Computed properties of RuRh3 (Cmmm)

The starting structure is a calculated one from the Alexandria database (agm003165682).

How was it computed?
The geometry is from r2SCAN (our DFT code, 500 eV cutoff) under symmetry constraints. Values from the hybrid HSE06 (our DFT code) follow a separate relaxation.

Computing times, on virtual CPUs of a shared AMD EPYC server
Method | k-points | One run
r2SCAN (our DFT code) | 8×8×13 | 46 s on 1 CPU
TPSS (VASP) | 8×8×13 | not given
HSE06 (our DFT code) | 7×7×11 | 53 s on 4 CPUs
One run is the wall time to compute the 4-atom cell from scratch, at fixed geometry with those k-points, plus any analysis of its bands, orbitals and charges, which differs between methods.

The plasma energy is the unscreened one, from the bands' slopes on the Fermi surface, which was sampled on a fine grid of its own, and not on the k-mesh. It is not the plasmon's energy, which is shifted by transitions between bands. Among metals that have been measured, Drude fits to optical data mostly come within 10% of such values for simple and noble metals. They are up to about 40% lower for transition metals and their compounds, and lower still for strongly correlated ones. The mean over directions is a root mean square. The resistivity is only the part that phonons cause in a perfect, ordered crystal, by the Boltzmann equation with harmonic phonons and no thermal expansion. In tests, half of 74 compounds measured 1.1 to 2 times r2SCAN's value, or 1.2 to 2.1 times PBEsol's, in part from their defects. A quarter measured more, carbides often several times as much, and a few about a third less than was computed. The mean over directions is the inverse of the mean conductivity, and is near a polycrystal's value. HSE06 tends to make a metal's bands too wide and its moments too large, so a GGA is often nearer to measurement.

What does the calculation predict?
Formation energy (eV/atom): r2SCAN gives 0.034, HSE06 gives 0.038
Volume per atom (Å³): r2SCAN gives 13.66, HSE06 gives 13.40
Resistivity from phonons at 300 K (mean over directions), in μΩ cm: r2SCAN gives 7.38
Drude plasma energy (mean over directions), in eV: r2SCAN gives 8.93

It has no band gap in r2SCAN, and the states at the Fermi level are mainly Rh d and Ru d. It has none in HSE06 either. Local-orbital vdW-DF2 in the program SIESTA disagrees on the volume per atom, giving 15.34 Å³.

What is known of its stability?
At 0 K, r2SCAN finds no imaginary vibration in a supercell of 180 atoms. In r2SCAN it is unstable against its elements.

Where are the atoms?
The crystal is orthorhombic (Cmmm). Its primitive cell in POSCAR format:
RuRh3
1.0
2.6831 -3.8052 0
2.6831 3.8052 0
0 0 2.6753
Ru Rh
1 3
Direct
0 0 0
0.5 0.5 0
0 0.5 0.5
0.5 0 0.5